Relaxed structures: Sn2SeS3

In Sn2SeS3, a fraction x of the Se atoms was replaced by Te. Every composition used one cell of 12 atoms with 2 of these sites, and the atoms and the lattice relaxed.

Sn2SeS3 (R-3m), relaxed in PBEsol+D3(BJ) (VASP):
{"group": "R-3m", "cell": {"a": 7.334, "c": 17.593}, "sites": [["S", "18h", 0.0034, 0.5017, 0.2504], ["Se", "6c", 0, 0, 0.2402], ["Sn", "3b", 0, 0, 0.5], ["Sn", "9e", 0, 0.5, 0]]}

Sn2SeS3 (R-3m), relaxed in optPBE-vdW (VASP):
{"group": "R-3m", "cell": {"a": 7.605, "c": 18.209}, "sites": [["S", "18h", 0.0118, 0.5059, 0.2514], ["Se", "6c", 0, 0, 0.2432], ["Sn", "3b", 0, 0, 0.5], ["Sn", "9e", 0, 0.5, 0]]}

Sn2SeS3 (R-3m), relaxed in r2SCAN+SOC (our DFT code):
{"group": "R-3m", "cell": {"a": 7.524, "c": 18.028}, "sites": [["S", "18h", 0.0142, 0.5071, 0.2517], ["Se", "6c", 0, 0, 0.2445], ["Sn", "3b", 0, 0, 0.5], ["Sn", "9e", 0, 0.5, 0]]}

Sn2SeS3 (R-3m), relaxed in B1WC (VASP):
{"group": "R-3m", "cell": {"a": 7.437, "c": 17.793}, "sites": [["S", "18h", 0.0124, 0.5062, 0.2514], ["Se", "6c", 0, 0, 0.2435], ["Sn", "3b", 0, 0, 0.5], ["Sn", "9e", 0, 0.5, 0]]}

Sn4TeSeS6 (R3m), relaxed in PBEsol+D3(BJ) (VASP):
{"group": "R3m", "cell": {"a": 7.44, "c": 17.617}, "sites": [["S", "9b", 0.0093, 0.5047, 0.3747], ["S", "9b", 0.1701, 0.3402, 0.206], ["Se", "3a", 0, 0, 0.3647], ["Sn", "3a", 0, 0, 0.6231], ["Sn", "9b", 0.0018, 0.5009, 0.1241], ["Te", "3a", 0, 0, 0.8977]]}

Sn4TeSeS6 (R3m), relaxed in optPBE-vdW (VASP):
{"group": "R3m", "cell": {"a": 7.738, "c": 18.204}, "sites": [["S", "9b", 0.018, 0.509, 0.3757], ["S", "9b", 0.1748, 0.3495, 0.2052], ["Se", "3a", 0, 0, 0.3676], ["Sn", "3a", 0, 0, 0.6236], ["Sn", "9b", 0.0025, 0.5013, 0.1243], ["Te", "3a", 0, 0, 0.8935]]}

Sn4TeSeS6 (R3m), relaxed in r2SCAN+SOC (our DFT code):
{"group": "R3m", "cell": {"a": 7.662, "c": 18.029}, "sites": [["S", "9b", 0.0208, 0.5104, 0.3761], ["S", "9b", 0.1762, 0.3524, 0.2049], ["Se", "3a", 0, 0, 0.3689], ["Sn", "3a", 0, 0, 0.6236], ["Sn", "9b", 0.0027, 0.5013, 0.1242], ["Te", "3a", 0, 0, 0.892]]}

Sn2TeS3 (R-3m), relaxed in HSE06 (our DFT code):
{"group": "R-3m", "cell": {"a": 7.787, "c": 17.932}, "sites": [["S", "18h", 0.0275, 0.5138, 0.253], ["Sn", "3b", 0, 0, 0.5], ["Sn", "9e", 0, 0.5, 0], ["Te", "6c", 0, 0, 0.2328]]}

Sn2TeS3 (R-3m), relaxed in r2SCAN (our DFT code):
{"group": "R-3m", "cell": {"a": 7.798, "c": 18.002}, "sites": [["S", "18h", 0.0256, 0.5128, 0.2529], ["Sn", "3b", 0, 0, 0.5], ["Sn", "9e", 0, 0.5, 0], ["Te", "6c", 0, 0, 0.2321]]}

Sn2TeS3 (R-3m), relaxed in PBEsol+D3(BJ) (VASP):
{"group": "R-3m", "cell": {"a": 7.565, "c": 17.565}, "sites": [["S", "18h", 0.0133, 0.5067, 0.2515], ["Sn", "3b", 0, 0, 0.5], ["Sn", "9e", 0, 0.5, 0], ["Te", "6c", 0, 0, 0.2269]]}

Sn2TeS3 (R-3m), relaxed in optPBE-vdW (VASP):
{"group": "R-3m", "cell": {"a": 7.874, "c": 18.157}, "sites": [["S", "18h", 0.0225, 0.5112, 0.2524], ["Sn", "3b", 0, 0, 0.5], ["Sn", "9e", 0, 0.5, 0], ["Te", "6c", 0, 0, 0.2305]]}

Sn2TeS3 (R-3m), relaxed in r2SCAN+SOC (our DFT code):
{"group": "R-3m", "cell": {"a": 7.803, "c": 17.991}, "sites": [["S", "18h", 0.0257, 0.5128, 0.2528], ["Sn", "3b", 0, 0, 0.5], ["Sn", "9e", 0, 0.5, 0], ["Te", "6c", 0, 0, 0.232]]}

Sn2TeS3 (R-3m), relaxed in B1WC (VASP):
{"group": "R-3m", "cell": {"a": 7.699, "c": 17.722}, "sites": [["S", "18h", 0.0234, 0.5117, 0.2525], ["Sn", "3b", 0, 0, 0.5], ["Sn", "9e", 0, 0.5, 0], ["Te", "6c", 0, 0, 0.2308]]}
